Ta2V2C3 (R3m)

Ta2V2C3 was derived from Ta2Nb2C3 (R3m; itself made from Ta4C3 by substitution) by replacing Nb by V.

Method
Structure relaxed by r2SCAN in a DFT program. Relaxed separately: the hybrid HSE06, PBEsol and the machine-learned potential PET-MAD-S 1.6.

Computing times, on virtual CPUs of a shared AMD EPYC server
Method | k-points | One run
r2SCAN | 14×14×14 | 2 min on 2 CPUs
PBEsol | 14×14×14 | 94 s on 1 CPU
r2SCAN+rVV10 | 14×14×14 | 91 s on 1 CPU
HSE06 | 11×11×11 | 71 s on 12 CPUs
PET-MAD-S 1.6 | n/a | under 1 s on 1 CPU
PBEsol+DMFT (w2dynamics) | 12×12×12 | not given
One run is the wall time to compute the 7-atom cell from scratch, at fixed geometry with those k-points, plus any analysis of its bands, orbitals and charges, which differs between methods. DMFT's k-points and times are for primitive cells, which can have fewer atoms, and one run covers its bands and all the iterations of its loop.

The formation energy's elemental references include diamond-cubic C. HSE06 tends to make a metal's bands too wide and its moments too large, so a GGA is often nearer to measurement. The density of states is a broadened average over interpolated bands, and can be 20% or more from the value at the Fermi level itself.

Structure
The crystal is trigonal (R3m). Its primitive cell in fractional coordinates:
a, b, c = 3.032, 3.032, 9.914 Å; α, β, γ = 98.79°, 98.79°, 60°
C 0.4971 0.4971 0.4914
C 0.0041 0.0041 0.0123
C 0.9203 0.9203 0.7608
V 0.6278 0.6278 0.8834
V 0.3709 0.3709 0.1126
Ta 0.7864 0.7864 0.3592
Ta 0.2084 0.2084 0.6253

Properties
Property | r2SCAN | HSE06 | PBEsol | PET-MAD-S 1.6
Formation energy (eV/atom) | −0.588 | −0.606 | −0.536 | −0.604
Volume per atom (Å³) | 11.10 | 10.93 | 10.90 | 11.10
Bulk modulus (GPa) | n/a | n/a | 279 | 242
Density of states at E_F (states/eV per atom) | 0.43 | 0.23 | 0.53 | n/a
Shear modulus (GPa) | n/a | n/a | 115 | 158
Debye temperature from elasticity (K) | n/a | n/a | 489 | 568
Highest phonon at Γ (cm⁻¹) | n/a | n/a | 693 | 687

It has no band gap in r2SCAN, and the states at the Fermi level are mainly V d and Ta d. It has none in HSE06 either. Dynamical mean-field theory (PBEsol+DMFT in w2dynamics; U = 4.9 eV and J = 0.64 eV on V d) describes the paramagnet at 600 K. Such results depend on U and J. The paramagnet is a Fermi liquid. It has a mass enhancement of 1.1 and no large unscreened d moment.

Stability
At 0 K, r2SCAN finds no imaginary vibration in a supercell of 875 atoms.